Hexagonal MgZnGa from first principles

The starting structure is a calculated one from the Alexandria database (agm001267434).

How was it computed?
r2SCAN: meta-GGA DFT (our DFT code), gave the structure
PBEsol: plane-wave DFT (our DFT code), relaxed for itself
PET-OMat-S: machine-learned potential, relaxed for itself
r2SCAN+D3(BJ): meta-GGA DFT (our DFT code), relaxed for itself

Computing times, on virtual CPUs of a shared AMD EPYC server
Method | k-points | One run
r2SCAN (our DFT code) | 10×10×12 | 23 s on 1 CPU
r2SCAN (GPAW) | 10×10×12 | not given
PBEsol (our DFT code) | 10×10×12 | 17 s on 1 CPU
MS-PBEl (VASP) | 10×10×12 | not given
r2SCAN+D3(BJ) (our DFT code) | 10×10×12 | 15 s on 1 CPU
HSEsol (our DFT code) | 10×10×11 | 49 s on 4 CPUs
HSE06 (our DFT code) | 10×10×11 | 35 s on 4 CPUs
PET-OMat-S | n/a | under 1 s on 1 CPU
One run is the wall time to compute the 3-atom cell from scratch, at fixed geometry with those k-points, plus any analysis of its bands, orbitals and charges, which differs between methods.

The Fermi velocity is from interpolated bands, which at times puts it 10 to 20% too low. The density of states is a broadened average over interpolated bands, and can be 20% or more from the value at the Fermi level itself.

What does the calculation predict?
Property | r2SCAN | PBEsol | PET-OMat-S | r2SCAN+D3(BJ)
Formation energy (eV/atom) | −0.111 | −0.114 | −0.111 | −0.118
Volume per atom (Å³) | 17.41 | 17.20 | 18.11 | 16.91
Bulk modulus (GPa) | n/a | 61 | 58 | n/a
Density of states at E_F (states/eV per atom) | 0.29 | 0.32 | n/a | 0.28
Shear modulus (GPa) | n/a | 20 | 17 | n/a
Debye temperature from elasticity (K) | n/a | 258 | 239 | n/a
Highest phonon at Γ (cm⁻¹) | n/a | 211 | 197 | n/a
Mean Fermi velocity (10⁵ m/s) | 11.8 | 11.8 | n/a | 12.2

It has no band gap in r2SCAN. It has none in HSEsol or HSE06 either.

What is known of its stability?
At 0 K, PBEsol finds no imaginary vibration at the zone centre.

Where are the atoms?
The crystal is hexagonal (P-6m2). Its primitive cell in POSCAR format:
MgZnGa
1.0
4.3082 0 0
-2.1541 3.7311 0
0 0 3.2494
Mg Zn Ga
1 1 1
Direct
0 0 0
0.3333 0.6667 0.5
0.6667 0.3333 0.5